Relaxed structures from a DFT study of Si on Ti's site in BaTiO3 (P4mm)

They can include metastable forms and reference structures, such as a clean host or a free molecule. Learned potentials proposed many of the starting structures, and made any amorphous part.

A periodic cell (Ba12O36SiTi11), relaxed in r2SCAN:
60
Lattice="-3.972 -7.944 -4.1134 3.972 -7.944 4.1134 -7.944 3.972 4.1134" pbc="T T T"
Ti -5.974 -5.963 -2.154
O -3.776 -5.951 -2.055
O -1.978 -11.875 -2.02
O -3.946 -9.901 -2.006
O -5.926 -7.937 -1.999
O -7.894 -5.968 -2.013
Ba -3.941 -7.905 -0.054
Ba -3.973 -11.904 -0.009
Ba -0.051 -7.913 -0.047
Ba -7.953 -3.967 -0.027
Ba -3.947 -4.01 -0.042
Ba -0.048 -4.005 -0.036
O -1.961 -13.903 0.116
O -5.954 -9.916 0.131
O -1.974 -9.902 0.102
O -9.926 -5.944 0.105
O -5.927 -5.949 0.102
O -5.969 -1.997 0.126
O -1.986 -2.015 0.117
O -1.976 -5.953 0.225
Si -9.939 -1.99 1.784
Ti -9.959 -5.967 1.949
Ti -5.972 -9.924 1.983
Ti -2.007 -9.928 1.955
Ti -5.979 -5.961 1.951
Ti -2.011 -5.964 2.015
Ti -6.005 -1.995 1.954
Ti -2.016 -2.001 1.968
O -5.955 -11.93 2.108
O -1.952 -11.924 2.104
O 0.026 -9.96 2.116
O -7.947 -9.928 2.093
O -3.949 -9.934 2.094
O -1.964 -7.964 2.145
O 1.991 -7.973 2.102
O -5.956 -7.927 2.103
O -7.933 -5.931 2.092
O -3.973 -5.946 2.143
O -5.976 -3.952 2.128
O -9.914 -3.787 2.053
O -8.096 -1.981 2.052
O -3.983 -1.98 2.108
O -9.915 -0.168 2.057
O -5.972 -0.013 2.13
O 0.035 -5.955 2.155
O -1.968 -3.947 2.159
Ba -7.944 -11.907 4.108
Ba -7.949 -7.954 4.093
Ba -3.983 -7.955 4.092
Ba -0.005 -7.959 4.108
Ba -3.985 -3.961 4.093
Ba -3.975 -0.004 4.084
O -5.947 -9.921 4.185
O -5.965 -5.971 4.238
O -1.98 -5.964 4.247
O -5.991 -1.987 4.231
Ti -5.989 -5.982 6.066
Ti -2.027 -5.96 6.085
Ti -5.987 -2.009 6.08
O -3.968 -5.983 6.223

A periodic cell (Ba12O36SiTi11, charge +2), relaxed in r2SCAN:
60
Lattice="-3.972 -7.944 -4.1134 3.972 -7.944 4.1134 -7.944 3.972 4.1134" pbc="T T T"
Ti -6.165 -5.99 -2.114
O -1.992 -11.94 -2.007
O -3.946 -9.891 -1.977
O -5.922 -7.922 -1.97
O -2.275 -7.368 -2.017
O -3.362 -6.263 -2.003
O -7.963 -5.968 -2.003
Ba -0.054 -7.898 -0.046
Ba -7.949 -3.973 -0.039
Ba -3.927 -4.004 -0.022
O -5.966 -9.919 0.144
O -1.974 -9.915 0.065
Ba -3.991 -7.955 0.065
O -5.939 -5.942 0.066
O -5.948 -2.001 0.097
O -1.972 -2.007 0.138
O -1.943 -13.929 0.164
O -9.957 -5.933 0.156
O -1.944 -5.916 0.28
Si -9.68 -1.731 1.657
Ti -2.006 -9.929 1.949
Ti -5.966 -5.944 1.945
Ti -5.907 -1.991 1.922
Ti -6.01 -9.948 1.989
Ti -9.961 -6.167 1.994
Ti -1.973 -5.927 2.028
O -8.079 -1.961 2.018
Ti -1.953 -1.989 1.979
O -9.92 -0.123 2.021
O -1.881 -11.992 2.11
O -5.97 -11.917 2.13
O -3.914 -9.963 2.076
O 0.044 -9.972 2.098
O -7.949 -9.94 2.118
O -1.952 -7.984 2.117
O 1.981 -7.978 2.099
O -5.99 -7.889 2.078
O -8.024 -5.858 2.096
O -4 -5.926 2.115
O -5.993 -3.941 2.099
O -3.993 -1.978 2.094
O -5.978 -0.01 2.122
O 0.04 -5.965 2.184
O -1.96 -3.933 2.172
Ba -3.925 -7.89 4.003
O -5.863 -9.824 4.133
Ba -0.011 -7.975 4.084
Ba -7.955 -7.945 4.064
Ba -3.993 -3.956 4.079
Ba -0.035 -3.972 4.128
Ba -7.967 -0.032 4.076
Ba -3.992 -0.032 4.106
O -5.979 -5.952 4.211
O -5.994 -2.004 4.247
O -1.993 -5.954 4.264
Ti -6.013 -5.948 6.026
Ti -2.101 -5.975 6.098
Ti -5.998 -2.075 6.081
O -3.99 -5.982 6.218
Ba -3.987 -3.992 8.19

A periodic cell (Ba12O36SiTi11, charge +1, atomic moments summing to 0.9 μB), relaxed in r2SCAN:
60
Lattice="-3.972 -7.944 -4.1134 3.972 -7.944 4.1134 -7.944 3.972 4.1134" pbc="T T T"
Ti -6.037 -5.962 -2.156
O -3.702 -5.964 -2.062
O -1.993 -11.881 -2.021
O -3.95 -9.888 -2.003
O -5.915 -7.923 -1.999
O -7.902 -5.974 -2.016
Ba -3.95 -7.909 -0.022
Ba -0.064 -7.901 -0.046
Ba -7.949 -3.97 -0.04
Ba -3.936 -4.013 -0.036
Ba -0.057 -4.025 -0.044
O -1.964 -13.903 0.114
O -5.96 -9.912 0.132
O -1.979 -9.904 0.099
O -9.94 -5.954 0.112
O -5.931 -5.942 0.105
O -5.962 -2.002 0.123
O -1.98 -2.011 0.126
O -1.988 -5.954 0.284
Si -9.927 -1.981 1.722
Ti -9.93 -6.025 1.946
Ti -6.009 -9.928 1.994
Ti -2.027 -9.929 1.958
Ti -5.97 -5.958 1.955
Ti -2.019 -5.965 2.047
O -9.94 -3.722 2.037
O -8.204 -1.989 2.038
Ti -5.889 -1.998 1.954
Ti -1.933 -1.995 1.972
O -9.942 -0.235 2.038
O -5.971 -11.942 2.101
O -1.936 -11.941 2.104
O 0.042 -9.97 2.118
O -7.953 -9.926 2.085
O -3.937 -9.942 2.09
O 1.981 -7.973 2.098
O -5.972 -7.915 2.093
O -7.975 -5.916 2.09
O -5.999 -3.944 2.126
O -4.003 -1.978 2.102
O -5.994 -0.026 2.13
O -1.965 -7.969 2.156
O 0.04 -5.954 2.165
O -3.993 -5.939 2.154
O -1.971 -3.929 2.169
O -5.961 -9.924 4.137
Ba -3.991 -7.957 4.082
Ba -0.008 -7.958 4.1
Ba -7.955 -7.942 4.08
Ba -3.987 -3.956 4.097
Ba -0.026 -3.959 4.115
Ba -3.971 -0.009 4.086
O -5.979 -5.961 4.231
O -6.001 -1.987 4.232
O -1.992 -5.973 4.26
Ti -2.072 -5.968 6.095
Ti -6.015 -5.912 6.053
Ti -6.011 -1.995 6.074
O -3.991 -6.001 6.224
Ba -3.977 -3.967 8.194

A periodic cell (Ba12O36SiTi11, charge +2), relaxed in r2SCAN:
60
Lattice="-3.972 -7.944 -4.1134 3.972 -7.944 4.1134 -7.944 3.972 4.1134" pbc="T T T"
Ti -6.064 -5.963 -2.19
O -2.005 -11.876 -2.054
O -7.92 -5.974 -2.052
O -3.692 -5.956 -2.085
O -3.961 -9.875 -2.032
O -5.918 -7.915 -2.027
Ba -0.073 -7.903 -0.061
Ba -7.963 -3.97 -0.093
Ba -0.063 -4.011 -0.056
Ba -3.967 -7.911 -0.037
Ba -3.951 -4.002 -0.047
O -1.971 -13.899 0.087
O -5.977 -9.907 0.098
O -1.992 -9.898 0.071
O -9.955 -5.944 0.08
O -5.948 -5.937 0.068
O -5.983 -1.998 0.087
O -1.99 -2.009 0.1
O -1.996 -5.949 0.254
Si -9.943 -1.98 1.672
Ti -2.046 -9.927 1.925
Ti -9.944 -6.023 1.91
Ti -5.972 -5.942 1.917
Ti -5.904 -1.98 1.908
Ti -1.952 -1.997 1.944
Ti -6.025 -9.91 1.954
Ti -2.018 -5.963 2.012
O -9.951 -3.704 2.006
O -8.233 -1.985 2.002
O -9.946 -0.251 2.005
O -1.939 -11.938 2.075
O 0.04 -9.981 2.088
O -3.951 -9.939 2.052
O -1.97 -7.967 2.126
O 1.967 -7.968 2.064
O -6 -7.914 2.055
O 0.027 -5.952 2.137
O -7.999 -5.9 2.057
O -4.015 -5.933 2.118
O -6.034 -3.941 2.084
O -1.978 -3.924 2.137
O -4.021 -1.973 2.065
O -6.027 -0.032 2.091
Ba -7.974 -7.931 4.042
Ba -4.001 -7.945 4.024
Ba -3.987 -0.002 4.049
O -5.976 -9.924 4.099
Ba -0.02 -7.955 4.069
Ba -0.037 -3.953 4.083
Ba -4.004 -3.946 4.056
O -5.993 -5.96 4.199
O -2.011 -5.97 4.228
O -6.021 -1.982 4.202
Ti -6.021 -5.893 6.013
Ti -6.014 -1.986 6.041
Ti -2.087 -5.948 6.056
O -4.01 -6.008 6.192
O -2.027 -4.001 6.174
O -4.002 -1.977 6.168
Ba -3.995 -3.965 8.159

A periodic cell (Ba12O36SiTi11), relaxed in r2SCAN:
60
Lattice="-3.972 -7.944 -4.1134 3.972 -7.944 4.1134 -7.944 3.972 4.1134" pbc="T T T"
Ti -6.037 -5.946 -2.127
O -5.888 -7.933 -1.993
O -7.874 -5.972 -2.005
O -3.575 -5.954 -2.028
Ba -3.892 -7.894 -0.075
Ba -3.926 -3.996 -0.049
Ba -7.974 -3.931 0.013
O -1.931 -13.909 0.143
O -1.976 -9.951 0.124
O -5.932 -9.91 0.114
O -5.903 -5.945 0.08
O -5.969 -1.992 0.124
O -1.971 -1.997 0.117
O -1.98 -5.924 0.281
Si -9.931 -1.666 1.694
Ti -5.944 -5.953 1.948
Ti -9.9 -5.947 1.909
Ti -5.977 -9.897 1.962
Ti -2.017 -9.919 1.968
Ti -1.985 -5.944 2.043
O -9.934 -4.165 2.046
Ti -5.848 -1.982 1.964
Ti -1.889 -1.994 1.961
O -5.932 -11.921 2.118
O -1.923 -11.943 2.125
O -7.918 -9.937 2.066
O -3.931 -9.943 2.099
O 0.027 -9.922 2.106
O -1.974 -7.96 2.141
O 2.004 -7.966 2.103
O -5.923 -7.932 2.08
O -7.917 -6.014 2.06
O -3.991 -5.932 2.147
O 1.99 -4.052 2.094
O -6.004 -3.945 2.095
O -8.339 -1.988 2.072
O -4.001 -1.976 2.095
O -0.008 -2.049 2.086
O -5.991 -0.036 2.102
O 0.033 -5.975 2.151
O -1.991 -3.943 2.168
Ba -7.98 -7.916 4.049
Ba -8.022 -3.922 4.019
Ba -7.907 -11.874 4.116
Ba -3.943 -7.915 4.068
Ba 0.018 -7.94 4.09
Ba -3.978 -3.95 4.097
Ba 0.004 -3.97 4.104
Ba -7.975 -0.033 4.053
Ba -3.957 -0.002 4.085
O -5.96 -9.847 4.158
O -5.977 -5.921 4.194
O -5.998 -2.002 4.181
O -5.948 1.921 4.153
O -1.965 -5.954 4.264
Ti -6.021 -5.895 6.024
Ti -5.991 -1.961 6.048
O -5.946 -7.943 6.113
Ti -2.07 -5.936 6.121
O -3.954 -5.948 6.205

A periodic cell (Ba26O78SiTi25), relaxed in r2SCAN:
130
Lattice="11.9159 3.972 0 0 11.9159 -4.1134 3.972 0 12.3402" pbc="T T T"
Ti 2.012 9.926 -2.203
Ti 5.936 9.92 -2.165
Ti 9.91 9.928 -2.163
Ti 10.012 13.885 -2.152
O 1.98 7.865 -2.005
O 5.972 7.94 -2.008
O 3.994 9.866 -2.022
O 7.927 9.946 -2.003
O 11.893 9.926 -2.019
O 1.979 11.695 -2.049
O 5.895 11.945 -1.997
O 9.892 11.925 -2.001
O 11.887 13.835 -2.025
O 7.897 13.917 -2.01
Ba 4 3.993 -0.07
Ba 11.868 7.968 -0.059
Ba 3.891 11.952 -0.083
Ba 0.038 0.035 0.009
Ba 7.94 3.967 -0.038
Ba 3.961 7.95 -0.041
Ba 7.919 7.949 -0.03
Ba 7.925 11.905 -0.02
Ba 11.905 11.914 -0.036
O 5.921 1.99 0.141
O 1.984 2.068 0.054
O 1.977 5.972 0.109
O 5.955 5.953 0.136
O 9.953 5.956 0.144
O 1.982 9.898 0.132
O 5.94 9.932 0.122
O 9.915 9.928 0.123
O 9.929 13.903 0.097
Si 1.985 2.307 1.71
Ti 1.936 6.005 1.937
Ti 9.931 13.911 1.938
Ti 6.053 1.989 1.978
O 1.986 3.978 2.007
Ti 5.859 5.966 1.976
Ti 9.815 5.958 1.986
Ti 5.92 9.943 1.959
Ti 9.9 9.943 1.965
Ti 1.973 9.957 1.96
O 3.578 1.98 2.095
O 5.907 3.951 2.126
O 9.98 3.987 2.123
O 7.974 5.938 2.107
O 3.969 5.961 2.106
O 12.307 5.954 2.093
O 1.983 7.925 2.118
O 5.961 7.923 2.118
O 9.967 7.91 2.123
O 3.972 9.915 2.118
O 7.95 9.91 2.112
O 11.916 9.929 2.103
O 5.955 11.904 2.105
O 9.923 11.903 2.103
O 7.94 13.893 2.083
O 11.912 13.887 2.104
O 13.902 15.862 2.148
Ba 11.995 4.014 4.033
Ba 3.927 3.94 4.08
Ba 7.942 3.967 4.106
Ba 3.96 7.946 4.106
Ba 11.942 7.914 4.071
Ba 7.929 7.954 4.102
Ba 3.979 11.914 4.115
Ba 7.927 11.923 4.094
Ba 11.907 11.914 4.091
O 5.905 1.977 4.201
O 5.955 5.943 4.203
O 9.973 5.95 4.193
O 5.95 9.934 4.237
O 9.931 9.926 4.22
O 13.894 9.903 4.221
O 9.931 13.899 4.22
O 13.894 13.895 4.241
O 1.984 2.011 4.401
Ti 5.929 1.983 6.068
Ti 5.947 5.956 6.056
Ti 9.947 5.955 6.058
Ti 5.951 9.939 6.098
Ti 9.921 9.93 6.064
Ti 13.889 9.913 6.069
Ti 9.917 13.893 6.058
Ti 13.899 13.9 6.082
O 5.956 3.961 6.202
O 9.933 3.962 6.205
O 7.952 5.946 6.192
O 3.974 5.951 6.209
Ti 13.896 5.964 6.161
O 5.959 7.928 6.195
O 9.93 7.939 6.207
O 3.966 9.932 6.228
O 7.949 9.929 6.216
O 11.913 9.93 6.214
O 5.956 11.922 6.238
O 9.925 11.916 6.221
O 13.898 11.914 6.224
O 11.911 13.9 6.232
O 3.994 1.978 6.272
O 11.889 5.951 6.266
O 13.897 7.967 6.282
Ba 3.975 3.978 8.21
Ba 7.938 3.965 8.186
Ba 11.907 3.961 8.208
Ba 3.97 7.929 8.177
Ba 7.946 7.931 8.178
Ba 11.9 7.949 8.206
Ba 11.908 11.914 8.187
Ba 7.91 11.95 8.231
O 5.962 1.987 8.347
O 5.96 5.948 8.312
O 9.927 5.953 8.334
O 5.96 9.863 8.276
O 9.927 9.938 8.339
O 13.883 9.941 8.343
O 13.889 5.955 8.37
O 13.894 13.906 8.353
Ti 5.952 2.012 10.2
Ti 5.952 5.973 10.162
Ti 9.924 5.956 10.17
Ti 13.895 5.951 10.205
O 3.957 1.992 10.331
O 7.954 1.989 10.323
O 5.954 3.972 10.318
O 9.941 3.971 10.329
O 7.956 5.949 10.325
O 13.872 7.951 10.338
O 13.9 3.972 10.354
O 11.913 5.952 10.351

A periodic cell (Ba26O78SiTi25, charge +2), relaxed in r2SCAN:
130
Lattice="11.9159 3.972 0 0 11.9159 -4.1134 3.972 0 12.3402" pbc="T T T"
Ti 5.962 9.945 -2.152
Ti 9.928 9.912 -2.154
Ti 1.963 9.734 -2.128
Ti 9.959 13.887 -2.144
O 1.977 7.943 -2.018
O 5.913 7.981 -2.007
O 11.913 9.932 -2.003
O 3.876 10.047 -1.989
O 7.916 9.953 -2.001
O 5.926 11.945 -2
O 9.93 11.939 -1.991
O 7.916 13.916 -2.012
O 11.925 13.941 -1.978
Ba 4.037 4.017 -0.115
Ba 7.93 3.956 -0.058
Ba 11.887 7.939 -0.05
O 2.085 2.075 0.014
Ba 7.914 7.95 -0.039
Ba 3.969 7.955 -0.031
Ba 7.929 11.913 -0.021
Ba 11.877 11.902 -0.009
Ba 3.938 11.97 -0.021
O 5.958 1.985 0.106
O 1.982 5.946 0.093
O 5.947 5.967 0.121
O 5.937 9.933 0.114
O 9.924 9.904 0.128
O 1.97 9.965 0.077
O 9.918 13.89 0.126
O 9.951 5.936 0.158
Si 2.24 2.229 1.658
Ti 6.015 1.992 1.938
Ti 1.937 6.013 1.927
Ti 5.923 9.93 1.95
O 3.845 1.992 2.026
O 1.993 3.833 2.024
Ti 9.713 5.923 2.001
Ti 5.843 5.959 1.959
Ti 9.901 9.921 1.967
Ti 1.972 9.98 1.953
Ti 9.905 13.896 1.971
O 1.685 0.564 2.098
O 5.932 3.962 2.108
O 9.953 3.991 2.145
O 12.511 5.629 2.101
O 3.961 5.924 2.099
O 7.921 5.947 2.106
O 10.032 7.848 2.13
O 1.985 7.891 2.074
O 5.937 7.923 2.11
O 3.961 9.908 2.094
O 7.963 9.87 2.105
O 11.944 9.882 2.101
O 5.958 11.886 2.106
O 9.937 11.869 2.107
O 7.949 13.878 2.106
O 11.926 13.874 2.101
O 13.898 15.842 2.148
Ba 3.946 3.946 4.091
Ba 7.914 3.945 4.118
Ba 3.956 7.936 4.09
Ba 7.92 7.943 4.105
Ba 11.959 7.904 4.092
Ba 3.972 11.903 4.104
Ba 7.934 11.898 4.077
Ba 11.913 11.899 4.08
O 5.923 1.979 4.234
Ba 11.89 3.958 4.179
O 5.945 5.948 4.223
O 9.961 5.946 4.187
O 5.948 9.92 4.229
O 9.935 9.903 4.211
O 13.9 9.891 4.216
O 9.941 13.884 4.203
O 13.898 13.879 4.213
O 2.014 2.006 4.403
Ti 9.932 9.913 6.045
Ti 9.921 13.878 6.043
Ti 5.927 1.979 6.085
Ti 5.939 5.942 6.066
Ti 9.927 5.963 6.068
Ti 5.947 9.902 6.064
Ti 13.893 9.91 6.061
Ti 13.886 13.882 6.05
O 5.958 3.961 6.22
O 9.93 3.958 6.218
O 3.969 5.95 6.215
O 7.95 5.952 6.198
Ti 13.894 5.98 6.16
O 5.953 7.943 6.224
O 9.927 7.937 6.206
O 3.969 9.926 6.216
O 7.941 9.921 6.209
O 11.909 9.918 6.209
O 5.96 11.921 6.223
O 9.929 11.911 6.204
O 13.898 11.909 6.214
O 11.922 13.897 6.214
O 3.995 1.97 6.285
O 11.889 5.951 6.26
O 13.898 7.962 6.282
Ba 3.97 3.961 8.209
Ba 7.947 3.957 8.179
Ba 11.902 3.964 8.216
Ba 3.951 7.919 8.174
Ba 7.945 7.932 8.175
Ba 11.9 7.953 8.213
Ba 3.951 11.896 8.168
Ba 7.961 11.893 8.161
Ba 11.917 11.91 8.187
O 5.952 5.955 8.328
O 9.92 5.972 8.328
O 5.967 1.973 8.353
O 13.893 5.954 8.373
O 9.911 9.938 8.355
O 13.89 9.939 8.358
O 5.934 9.961 8.379
O 13.903 13.905 8.365
Ti 5.965 1.936 10.193
Ti 5.955 5.854 10.164
Ti 13.899 5.944 10.201
Ti 9.928 5.962 10.161
O 3.972 1.992 10.343
O 7.968 1.987 10.295
O 5.961 3.991 10.297
O 9.939 3.987 10.304
O 13.89 3.972 10.332
O 7.934 5.976 10.316
O 11.902 5.982 10.345
O 13.886 7.957 10.345

A periodic cell (Ba26O78SiTi25, charge +1, atomic moments summing to 0.9 μB), relaxed in r2SCAN:
130
Lattice="11.9159 3.972 0 0 11.9159 -4.1134 3.972 0 12.3402" pbc="T T T"
Ti 1.981 9.823 -2.153
Ti 5.951 9.925 -2.148
Ti 9.924 9.907 -2.143
O 1.965 12.221 -2.06
Ti 9.953 13.89 -2.142
O 1.977 7.991 -2.007
O 5.926 7.968 -1.995
O 11.91 9.945 -1.996
O 3.928 9.992 -1.993
O 7.923 9.952 -1.99
O 5.92 11.942 -1.992
O 9.928 11.945 -1.985
O 7.905 13.914 -2.008
O 11.928 13.946 -1.991
O 2.019 2.01 0.026
Ba 3.975 3.965 -0.047
Ba 7.924 3.959 -0.038
Ba 7.913 7.943 -0.026
Ba 11.899 7.927 -0.022
Ba 3.96 7.951 -0.027
Ba 7.924 11.916 -0.016
Ba 11.894 11.915 -0.016
Ba 3.928 11.963 -0.035
O 5.944 1.977 0.118
O 1.978 5.944 0.112
O 9.928 5.946 0.129
O 5.939 5.952 0.131
O 5.937 9.93 0.128
O 9.92 9.916 0.127
O 1.976 9.957 0.109
O 9.924 13.901 0.117
Si 2.049 2.037 1.728
Ti 5.99 1.977 1.949
Ti 1.937 5.999 1.948
O 3.781 1.985 2.035
O 1.989 3.764 2.038
Ti 9.799 5.941 1.974
Ti 5.857 5.953 1.967
Ti 5.918 9.937 1.964
Ti 9.896 9.925 1.966
Ti 1.966 9.983 1.962
Ti 9.915 13.91 1.956
O 5.922 3.952 2.119
O 9.956 3.989 2.132
O 3.957 5.911 2.112
O 7.962 5.938 2.106
O 12.234 5.929 2.055
O 1.982 7.879 2.094
O 5.941 7.909 2.119
O 9.976 7.89 2.123
O 3.959 9.902 2.114
O 7.952 9.888 2.113
O 11.936 9.877 2.112
O 5.954 11.887 2.122
O 9.936 11.879 2.11
O 7.946 13.881 2.107
O 11.921 13.876 2.108
O 13.895 15.847 2.163
Ba 3.924 3.918 4.075
Ba 7.922 3.954 4.104
Ba 11.942 4.01 4.091
Ba 3.955 7.931 4.099
Ba 7.928 7.932 4.099
Ba 11.95 7.892 4.078
Ba 3.97 11.903 4.117
Ba 7.935 11.905 4.088
Ba 11.909 11.9 4.09
O 5.917 1.976 4.238
O 5.944 5.937 4.223
O 9.953 5.946 4.212
O 5.948 9.912 4.233
O 9.934 9.907 4.223
O 13.897 9.885 4.222
O 9.935 13.888 4.221
O 13.894 13.877 4.233
O 1.992 1.988 4.402
Ti 5.926 1.98 6.088
Ti 5.939 5.937 6.065
Ti 9.93 5.954 6.07
Ti 5.95 9.903 6.075
Ti 9.929 9.908 6.056
Ti 13.89 9.904 6.069
Ti 9.917 13.874 6.06
Ti 13.889 13.883 6.072
O 5.954 3.956 6.23
O 9.929 3.955 6.223
O 3.967 5.946 6.222
O 7.943 5.942 6.21
Ti 13.888 5.972 6.165
O 5.95 7.93 6.222
O 9.925 7.933 6.222
O 3.967 9.92 6.227
O 7.941 9.915 6.214
O 11.911 9.919 6.222
O 5.953 11.905 6.219
O 9.93 11.908 6.213
O 13.896 11.906 6.225
O 11.914 13.894 6.23
O 3.988 1.97 6.289
O 11.888 5.946 6.276
O 13.895 7.958 6.285
Ba 7.936 3.949 8.196
Ba 3.97 3.96 8.222
Ba 11.899 3.957 8.224
Ba 3.959 7.922 8.193
Ba 7.939 7.925 8.188
Ba 11.898 7.945 8.223
Ba 3.97 11.916 8.205
Ba 7.941 11.9 8.189
Ba 11.914 11.904 8.199
O 5.951 5.958 8.347
O 5.96 1.975 8.374
O 9.911 5.956 8.352
O 13.886 5.952 8.378
O 5.948 9.935 8.351
O 9.918 9.931 8.358
O 13.891 9.937 8.365
O 13.897 13.902 8.366
Ti 5.954 1.935 10.229
Ti 5.953 5.875 10.185
Ti 9.918 5.937 10.188
Ti 13.896 5.94 10.214
O 3.96 1.988 10.341
O 7.956 1.981 10.318
O 5.952 3.994 10.319
O 9.923 3.977 10.329
O 13.889 3.969 10.345
O 7.925 5.975 10.34
O 13.885 7.957 10.349
O 11.896 5.969 10.352

A periodic cell (Ba12O36SiTi11), relaxed in r2SCAN:
60
Lattice="-3.972 -7.944 -4.1134 3.972 -7.944 4.1134 -7.944 3.972 4.1134" pbc="T T T"
Ti -5.918 -5.941 -2.175
O -3.865 -5.959 -2.083
O -1.974 -11.87 -2.014
O -3.917 -9.881 -2.005
O -5.933 -7.934 -2.013
O -1.978 -7.677 -2.045
O -7.925 -5.958 -2.023
O -1.973 -4.253 -2.04
Ba -0.048 -7.894 -0.051
Ba -3.947 -3.996 -0.056
Ba -0.056 -3.995 -0.057
Ba -3.978 -11.888 -0.004
Ba -3.949 -7.897 -0.048
Ba -7.959 -3.967 -0.044
O -1.964 -13.89 0.099
O -5.954 -9.905 0.126
O -1.97 -9.887 0.101
O -9.929 -5.927 0.119
O -5.932 -5.938 0.101
O -5.961 -1.988 0.11
O -1.98 -2.005 0.103
O -1.981 -5.952 0.246
Si -9.977 -1.983 1.763
Ti -5.99 -5.945 1.948
Ti -6.065 -1.989 1.939
Ti -5.993 -9.915 1.978
Ti -2.012 -9.9 1.964
Ti -9.971 -5.964 1.954
Ti -2.028 -5.933 2.025
O -8.016 -1.991 2.03
Ti -2.044 -1.976 1.965
O -5.965 -11.914 2.096
O -1.962 -11.924 2.094
O 0.034 -9.957 2.119
O -7.941 -9.914 2.095
O -3.947 -9.92 2.094
O -1.962 -7.96 2.149
O 1.99 -7.969 2.105
O -5.96 -7.914 2.1
O -7.935 -5.906 2.094
O -3.966 -5.937 2.143
O -5.956 -3.945 2.118
O -3.944 -1.975 2.098
O -5.965 -0.004 2.118
O 0.051 -5.945 2.152
O -1.954 -3.941 2.155
Ba -7.929 -7.917 4.098
Ba -4.01 -7.934 4.098
Ba -0.012 -7.939 4.11
Ba -3.995 -3.947 4.091
Ba -3.978 0.016 4.071
O -5.962 -9.927 4.185
O -5.967 -5.96 4.243
O -1.988 -5.955 4.245
O -5.984 -1.969 4.234
Ti -1.995 -5.956 6.081
Ti -5.98 -5.886 6.079
Ti -5.999 -1.946 6.079
O -3.984 -5.988 6.225
Ba -3.969 -3.967 8.202

A periodic cell (Ba12O36SiTi11), relaxed in r2SCAN:
60
Lattice="-3.972 -7.944 -4.1134 3.972 -7.944 4.1134 -7.944 3.972 4.1134" pbc="T T T"
Ti -5.857 -5.934 -2.138
O -1.976 -11.966 -2.004
O -3.949 -9.959 -2.002
O -1.968 -8.064 -2.028
O -5.94 -7.94 -1.988
O -3.974 -5.917 -2.026
O -1.973 -3.998 -2.023
O -1.982 -5.957 -0.353
Ba -3.95 -11.913 0.012
Ba -7.935 -7.934 -0.012
Ba -3.912 -7.88 -0.033
Ba -0.03 -7.895 -0.022
Ba -3.942 -3.981 -0.003
Ba -0.021 -3.98 0.021
Ba -7.97 -3.922 0.017
O -1.99 -13.898 0.12
O -5.941 -9.928 0.107
O -1.977 -9.949 0.1
O -5.959 -5.949 0.112
O -5.956 -1.97 0.116
O -1.976 -1.974 0.128
Ti -5.927 -9.892 1.923
Ti -1.944 -9.928 1.968
Ti -9.953 -5.899 2.021
Ti -5.979 -5.927 1.959
Ti -6.01 -1.957 1.963
Ti -2.007 -1.966 1.966
O -5.964 -11.924 2.112
O -2 -11.907 2.123
O -7.928 -9.94 2.117
O -3.99 -9.93 2.119
O -0.022 -9.935 2.113
O -5.942 -7.963 2.12
O 1.984 -7.971 2.121
O -1.991 -7.928 2.071
O -7.921 -5.988 2.091
O -0.023 -5.966 2.077
O -3.949 -5.948 2.07
O -5.971 -3.96 2.108
O -1.983 -3.991 2.087
O -3.956 -1.979 2.111
O -7.99 -1.946 2.088
Si -9.842 -1.761 2.081
O -5.969 -0.003 2.096
O -4.026 1.985 2.095
Ti -1.987 -5.95 2.248
Ba -7.897 -11.859 4.136
Ba -7.899 -7.952 4.103
Ba -3.997 -7.947 4.11
Ba 0.019 -7.938 4.121
O -1.991 -5.956 4.099
Ba -3.988 -3.951 4.115
O -5.959 1.967 4.134
O -5.953 -5.939 4.218
O -5.952 -1.984 4.224
O -5.952 -9.929 4.513
Ti -5.919 -5.914 6.074
Ti -5.943 -1.941 6.08
O -3.987 -5.961 6.207
Ti -1.945 -5.934 6.276

A periodic cell (Ba12O36SiTi11, charge +2), relaxed in r2SCAN:
60
Lattice="-3.972 -7.944 -4.1134 3.972 -7.944 4.1134 -7.944 3.972 4.1134" pbc="T T T"
O -3.389 -5.94 -2.306
Ti -6.171 -5.971 -2.15
O -1.973 -11.852 -2.009
O -3.957 -9.893 -2.025
O -5.905 -7.865 -1.994
O -1.867 -7.957 -1.88
O -1.904 -3.801 -1.926
Si -1.729 -6.288 -1.74
O -1.959 -6.012 -0.106
Ba -3.93 -3.986 -0.05
O -5.969 -9.926 0.012
Ba -3.97 -7.972 0.003
Ba -7.965 -3.98 -0.008
O -1.977 -13.869 0.131
O -5.912 -5.954 0.061
O -9.932 -5.92 0.092
O -5.997 -1.982 0.127
O -1.985 -1.925 0.112
O -2.005 -9.952 0.158
Ti -6.005 -9.944 1.802
Ti -9.949 -5.996 1.942
Ti -5.993 -5.976 1.945
Ti -1.965 -2.009 1.934
Ti -2.02 -9.982 1.987
O -3.921 -5.949 2.047
Ti -5.915 -2.026 1.965
O -5.943 -11.865 2.105
O -1.935 -11.947 2.14
O -7.898 -9.897 2.101
O -0.014 -9.91 2.122
O -5.924 -7.972 2.104
O -1.992 -7.907 2.1
O 2 -7.861 2.121
O -7.892 -5.973 2.066
Ti -2.019 -6.017 2.104
O -0.003 -5.931 2.087
O -5.955 -3.958 2.087
O -1.986 -3.937 2.052
O -8.057 -2.029 2.13
O -4.004 -1.957 2.076
O -6 0.042 2.084
O -4 2 2.071
O -3.995 -9.939 2.15
Ba -4.054 -7.981 4.143
Ba -0.024 -7.962 4.074
Ba -7.958 -7.907 4.073
O -2.015 -5.948 4.136
Ba -4.019 -3.985 4.067
Ba -0.008 -3.971 4.051
Ba -7.941 -0.012 4.101
Ba -4.019 0.007 4.083
O -5.941 -5.956 4.195
Ba -7.869 -4.052 4.186
O -5.959 -1.968 4.214
O -6.27 -9.916 4.824
Ti -6.003 -6.015 6.088
Ti -2.104 -5.97 6.071
Ti -5.987 -2.024 6.07
O -3.935 -5.881 6.192
Ba -4.003 -3.974 8.186
